Relaxed structures from a DFT study of Pt on C's site in SiC (F-43m); neutral

They can include metastable forms, forms that only their symmetry keeps from distorting, and reference structures, such as a clean host or a free molecule. Many lattices were held, and may come from another functional.

A supercell with the defect (31 C, 1 Pt and 32 Si atoms), relaxed in r2SCAN:
64
Lattice="0 8.7081 0 -8.7081 0 0 0 0 8.7081" pbc="T T T"
C -1.131 3.31 1.019
C -3.257 1.086 1.085
C -5.408 3.286 1.08
C -7.615 5.436 1.085
C -3.269 5.447 1.091
C -5.418 7.597 1.077
C -1.107 7.587 1.08
Pt -7.863 1.334 1.334
Si -4.349 2.178 2.177
Si -6.51 4.361 2.173
Si -2.187 4.366 2.211
Si -8.707 6.528 2.177
Si -4.34 6.519 2.184
Si -2.182 8.689 2.173
Si -6.417 8.596 2.267
Si -0.479 2.658 2.657
C -1.131 1.019 3.309
C -5.408 1.081 3.285
C -7.548 3.31 3.309
C -3.304 3.269 3.268
C -5.437 5.449 3.266
C -1.09 5.483 3.268
C -7.61 7.587 3.285
C -3.27 7.615 3.266
Si -6.51 2.174 4.361
Si -2.187 2.212 4.365
Si -4.364 4.354 4.354
Si -0.033 4.366 4.365
Si -6.522 6.513 4.369
Si -2.175 6.543 4.354
Si -8.703 8.689 4.361
Si -4.334 8.701 4.369
C -7.615 1.086 5.436
C -3.269 1.092 5.447
C -5.436 3.266 5.448
C -7.621 5.447 5.447
C -3.262 5.441 5.44
C -5.436 7.615 5.442
C -1.088 7.615 5.448
C -1.09 3.269 5.483
Si -8.707 2.178 6.527
Si -4.34 2.184 6.519
Si -6.522 4.369 6.512
Si -2.175 4.354 6.542
Si -4.351 6.53 6.529
Si -0.005 6.519 6.519
Si -6.524 8.703 6.52
Si -2.19 8.701 6.512
C -5.418 1.078 7.596
C -1.107 1.081 7.586
C -7.61 3.286 7.586
C -3.27 3.267 7.615
C -5.436 5.443 7.614
C -1.088 5.449 7.615
C -7.607 7.597 7.596
C -3.264 7.615 7.614
Si -6.417 2.268 8.595
Si -0.089 8.596 8.595
Si -2.183 2.174 8.688
Si -8.703 4.361 8.688
Si -4.334 4.369 8.7
Si -6.524 6.521 8.702
Si -2.19 6.513 8.7
Si -4.342 8.703 8.702

A supercell with the defect (107 C, 1 Pt and 108 Si atoms), relaxed in r2SCAN:
216
Lattice="0 13.0622 0 -13.0622 0 0 0 0 13.0622" pbc="T T T"
Si -4.356 4.358 0
Si -2.182 6.532 0.001
C -1.135 3.31 1.02
C -7.614 1.086 1.086
C -3.265 1.088 1.089
C -9.759 3.29 1.081
C -5.446 3.266 1.083
C -11.974 5.442 1.089
C -7.609 5.454 1.089
C -3.282 5.457 1.091
C -9.794 7.619 1.087
C -5.447 7.624 1.088
C -1.09 7.622 1.084
C -11.972 9.791 1.086
C -7.612 9.789 1.086
C -3.277 9.786 1.089
C -9.771 11.947 1.081
C -1.113 11.936 1.081
C -5.442 11.97 1.087
Pt -12.224 1.343 1.339
Si -8.69 2.178 2.177
Si -4.368 2.181 2.18
Si -10.868 4.369 2.174
Si -6.525 4.358 2.179
Si -2.2 4.376 2.215
Si -8.702 6.537 2.179
Si -4.363 6.54 2.18
Si -0.004 6.544 2.181
Si -10.88 8.703 2.179
Si -6.527 8.705 2.18
Si -2.181 8.703 2.179
Si -8.686 10.863 2.184
Si -4.36 10.88 2.18
Si -0.001 10.868 2.178
Si -2.191 13.045 2.174
Si -6.526 13.057 2.179
Si -10.775 12.953 2.268
Si -0.491 2.666 2.668
C -1.134 1.018 3.311
C -9.758 1.083 3.291
C -5.446 1.083 3.267
C -11.906 3.31 3.312
C -7.615 3.268 3.268
C -3.315 3.272 3.272
C -9.789 5.451 3.267
C -5.449 5.452 3.269
C -1.096 5.491 3.273
C -11.969 7.622 3.267
C -7.618 7.622 3.268
C -3.276 7.626 3.269
C -9.79 9.79 3.269
C -5.445 9.794 3.268
C -1.091 9.793 3.268
C -11.967 11.936 3.29
C -7.613 11.966 3.269
C -3.275 11.966 3.267
Si -4.355 0.002 4.358
Si -10.868 2.174 4.37
Si -6.525 2.179 4.358
Si -2.198 2.214 4.375
Si -8.707 4.356 4.356
Si -4.374 4.361 4.361
Si -0.038 4.376 4.377
Si -10.886 6.532 4.359
Si -6.532 6.535 4.357
Si -2.184 6.551 4.361
Si -8.704 8.703 4.359
Si -4.358 8.709 4.357
Si -0.002 8.703 4.358
Si -10.874 10.858 4.378
Si -6.525 10.881 4.359
Si -2.179 10.885 4.356
Si -13.059 13.045 4.368
Si -8.68 13.051 4.378
C -11.974 1.088 5.443
C -7.62 5.445 5.445
C -3.269 5.446 5.446
C -9.795 7.62 5.446
C -5.445 7.621 5.446
C -7.618 9.795 5.446
C -3.268 9.796 5.445
C -9.791 11.968 5.449
C -5.443 11.972 5.446
C -7.609 1.089 5.454
C -3.28 1.093 5.457
C -9.789 3.267 5.452
C -5.449 3.269 5.453
C -1.095 3.272 5.492
C -11.976 5.457 5.459
C -1.092 7.626 5.453
C -11.974 9.786 5.454
C -1.09 11.966 5.452
Si -2.181 0.002 6.532
Si -8.703 2.18 6.537
Si -4.363 2.18 6.54
Si -0.003 2.181 6.545
Si -10.885 4.358 6.533
Si -6.532 4.357 6.535
Si -8.707 6.532 6.532
Si -4.356 6.533 6.533
Si -0.003 6.54 6.54
Si -10.883 8.703 6.537
Si -6.53 8.707 6.534
Si -2.18 8.709 6.535
Si -8.703 10.881 6.537
Si -4.355 10.884 6.532
Si -0.003 10.88 6.537
Si -10.882 13.06 6.533
Si -6.525 13.06 6.537
Si -2.184 4.361 6.551
C -9.794 1.086 7.619
C -5.446 1.089 7.623
C -1.09 1.083 7.623
C -11.969 3.266 7.623
C -7.618 3.268 7.623
C -3.276 3.269 7.626
C -9.795 5.446 7.62
C -5.445 5.446 7.622
C -1.092 5.452 7.626
C -11.973 7.624 7.624
C -7.619 7.62 7.621
C -3.269 7.621 7.622
C -9.794 9.794 7.621
C -5.443 9.796 7.62
C -1.091 9.794 7.622
C -11.972 11.97 7.619
C -7.617 11.971 7.621
C -3.269 11.972 7.62
Si -10.88 2.179 8.703
Si -6.527 2.18 8.704
Si -2.181 2.179 8.702
Si -8.704 4.359 8.702
Si -4.358 4.357 8.709
Si -0.002 4.358 8.702
Si -10.883 6.537 8.702
Si -6.53 6.534 8.707
Si -2.18 6.535 8.709
Si -8.706 8.707 8.707
Si -4.356 8.707 8.707
Si -0.003 8.705 8.704
Si -10.883 10.882 8.704
Si -6.53 10.883 8.707
Si -2.182 10.881 8.702
Si -8.704 13.06 8.704
Si -4.36 13.06 8.702
Si -0.002 13.057 8.703
C -11.971 1.086 9.791
C -7.611 1.086 9.788
C -3.277 1.089 9.786
C -9.789 3.268 9.79
C -5.446 3.268 9.795
C -1.091 3.268 9.792
C -7.618 5.445 9.795
C -3.268 5.445 9.797
C -11.974 5.454 9.786
C -9.794 7.621 9.794
C -5.444 7.62 9.796
C -1.091 7.622 9.795
C -11.971 9.789 9.789
C -7.619 9.796 9.796
C -3.268 9.795 9.795
C -9.794 11.971 9.793
C -5.444 11.971 9.794
C -1.092 11.966 9.79
Si -8.684 2.183 10.861
Si -4.36 2.18 10.88
Si 0 2.178 10.867
Si -10.874 4.378 10.857
Si -6.525 4.359 10.881
Si -2.179 4.356 10.884
Si -8.703 6.537 10.88
Si -4.355 6.532 10.884
Si -0.002 6.537 10.88
Si -10.883 8.704 10.882
Si -6.53 8.707 10.883
Si -2.182 8.703 10.881
Si -8.705 10.883 10.883
Si -4.36 10.881 10.88
Si -0.007 10.863 10.863
Si -10.882 13.06 10.87
Si -6.527 13.06 10.881
Si -2.201 13.051 10.857
C -9.768 1.081 11.945
C -1.114 1.083 11.935
C -11.967 3.29 11.936
C -11.966 11.947 11.948
C -5.442 1.086 11.971
C -7.613 3.268 11.966
C -3.275 3.267 11.966
C -9.791 5.449 11.968
C -5.443 5.446 11.972
C -1.09 5.451 11.966
C -11.972 7.619 11.971
C -7.617 7.621 11.971
C -3.269 7.62 11.972
C -9.794 9.793 11.971
C -5.444 9.794 11.971
C -1.092 9.79 11.967
C -7.616 11.971 11.971
C -3.272 11.968 11.968
Si -2.193 2.174 13.045
Si -10.773 2.268 12.951
Si -13.059 4.369 13.045
Si -0.091 12.953 12.952
Si -6.526 2.179 13.057
Si -8.68 4.378 13.051
Si -10.883 6.533 13.06
Si -6.525 6.537 13.06
Si -8.705 8.704 13.06
Si -4.36 8.703 13.06
Si -0.002 8.703 13.057
Si -10.883 10.87 13.06
Si -6.527 10.882 13.06
Si -2.201 10.858 13.051
Si -8.693 13.06 13.059
Si -4.356 13.06 13.059

A supercell with the defect (31 C, 1 Pt and 32 Si atoms), relaxed in HSE06 with r2SCAN's correction to the forces for the k-mesh:
64
Lattice="0 8.6873 0 -8.6873 0 0 0 0 8.6873" pbc="T T T"
C -1.13 3.3 1.021
C -3.253 1.083 1.085
C -5.401 3.276 1.079
C -7.601 5.423 1.085
C -3.268 5.437 1.089
C -5.41 7.58 1.076
C -1.106 7.57 1.079
Pt -7.867 1.348 1.352
Si -4.341 2.173 2.172
Si -6.497 4.352 2.168
Si -2.19 4.364 2.202
Si -4.335 6.508 2.179
Si 0 6.515 2.172
Si -2.178 8.67 2.167
Si -6.408 8.581 2.256
Si -0.496 2.67 2.667
C -1.129 1.019 3.301
C -5.4 1.078 3.278
C -7.537 3.3 3.302
C -3.299 3.26 3.262
C -5.428 5.436 3.26
C -1.09 5.469 3.262
C -7.595 7.57 3.278
C -3.266 7.598 3.26
Si -6.497 2.169 4.35
Si -4.356 4.346 4.344
Si -2.172 6.53 4.344
Si -8.683 8.67 4.35
Si -2.19 2.205 4.362
Si -0.03 4.364 4.362
Si -6.508 6.5 4.358
Si -4.327 8.682 4.357
C -7.6 1.083 5.425
C -3.267 1.088 5.439
C -5.428 3.258 5.438
C -7.605 5.437 5.439
C -3.258 5.428 5.429
C -5.427 7.597 5.431
C -1.088 7.598 5.438
C -1.09 3.26 5.471
Si -4.334 2.18 6.506
Si 0 2.173 6.513
Si -2.172 4.346 6.528
Si -6.508 4.359 6.499
Si -4.342 6.515 6.513
Si -0.007 6.508 6.506
Si -6.51 8.684 6.505
Si -2.186 8.682 6.499
C -5.41 1.074 7.582
C -1.106 1.078 7.572
C -7.595 3.276 7.572
C -3.266 3.258 7.6
C -5.427 5.43 7.598
C -1.088 5.436 7.6
C -7.591 7.58 7.582
C -3.259 7.597 7.598
Si -6.409 2.257 8.581
Si -0.084 8.582 8.58
Si -2.178 2.169 8.669
Si -8.683 4.352 8.669
Si -4.327 4.359 8.68
Si -6.51 6.507 8.682
Si -2.186 6.5 8.679
Si -4.333 8.684 8.682

A supercell with the defect (31 C, 1 Pt and 32 Si atoms), relaxed in PBEsol with r2SCAN's correction to the forces for the k-mesh:
64
Lattice="0 8.7165 0 -8.7165 0 0 0 0 8.7165" pbc="T T T"
C -1.139 3.317 1.031
C -3.264 1.087 1.089
C -5.417 3.29 1.087
C -7.626 5.442 1.089
C -3.281 5.458 1.092
C -5.428 7.605 1.078
C -1.113 7.594 1.087
Pt -7.875 1.336 1.338
Si -4.355 2.182 2.18
Si -6.519 4.367 2.176
Si -2.204 4.385 2.204
Si -4.351 6.532 2.189
Si -0.001 6.536 2.18
Si -2.186 8.7 2.176
Si -6.423 8.604 2.274
Si -0.476 2.657 2.656
C -1.139 1.029 3.318
C -5.417 1.085 3.292
C -7.568 3.317 3.318
C -3.301 3.271 3.273
C -5.446 5.453 3.272
C -1.094 5.478 3.273
C -7.624 7.594 3.292
C -3.276 7.624 3.272
Si -6.519 2.178 4.365
Si -2.204 2.206 4.384
Si -4.37 4.36 4.358
Si -0.025 4.385 4.384
Si -6.527 6.524 4.373
Si -2.179 6.551 4.358
Si -8.713 8.7 4.365
Si -4.343 8.708 4.373
C -7.626 1.087 5.444
C -3.269 5.446 5.448
C -3.281 1.09 5.46
C -5.446 3.27 5.455
C -1.094 3.271 5.48
C -7.629 5.458 5.46
C -5.445 7.623 5.451
C -1.092 7.624 5.455
Si -4.351 2.191 6.53
Si -0.001 2.182 6.534
Si -6.527 4.375 6.522
Si -2.179 4.36 6.549
Si -4.357 6.538 6.536
Si -0.01 6.532 6.53
Si -6.532 8.713 6.527
Si -2.194 8.708 6.522
C -5.428 1.076 7.607
C -1.113 1.085 7.596
C -7.624 3.29 7.596
C -3.276 3.27 7.626
C -5.445 5.449 7.624
C -1.092 5.453 7.626
C -7.616 7.605 7.607
C -3.272 7.623 7.624
Si -6.423 2.276 8.602
Si -0.095 8.604 8.602
Si -2.186 2.178 8.698
Si -8.713 4.367 8.698
Si -4.343 4.375 8.706
Si -6.532 6.529 8.711
Si -2.194 6.524 8.706
Si -4.348 8.713 8.711
